Hexagonal Mo3InTe3 from first principles

The starting structure is that of Mo3InSe3 (P6_3/m), with Se replaced by Te.

How was it computed?
PBEsol: plane-wave DFT (GPAW), gave the structure
PET-OMAD-S: machine-learned potential, relaxed for itself

Computing times, on virtual CPUs of a shared server
Method | k-points | One run
PBEsol (GPAW) | 3×3×6 | 4.6 min on 2 CPUs
PET-OMAD-S | n/a | under 1 s on 1 CPU
One run is the wall time to compute the 14-atom cell from scratch, at fixed geometry with those k-points, plus any analysis of its bands, orbitals and charges, which differs between methods.

What does the calculation predict?
Formation energy (eV/atom): PBEsol gives −0.233, PET-OMAD-S gives −0.210
Volume per atom (Å³): PBEsol gives 24.33, PET-OMAD-S gives 24.69
Bulk modulus (GPa): PBEsol gives 43, PET-OMAD-S gives 37
Highest TO phonon at Γ (cm⁻¹): PBEsol gives 272, PET-OMAD-S gives 268

It has no band gap in PBEsol.

What is known of its stability?
At 0 K, PBEsol finds it unstable, with imaginary vibration at the zone centre (down to 349i cm⁻¹).

Where are the atoms?
The crystal is hexagonal (P63/m). Its primitive cell in POSCAR format:
Mo3InTe3
1.0
9.2852 0 0
-4.6426 8.0413 0
0 0 4.562
Mo In Te
6 2 6
Direct
0.1467 0.9697 0.25
0.0303 0.1771 0.25
0.8229 0.8533 0.25
0.8533 0.0303 0.75
0.9697 0.8229 0.75
0.1771 0.1467 0.75
0.3333 0.6667 0.25
0.6667 0.3333 0.75
0.9343 0.6243 0.25
0.3757 0.31 0.25
0.69 0.0657 0.25
0.0657 0.3757 0.75
0.6243 0.69 0.75
0.31 0.9343 0.75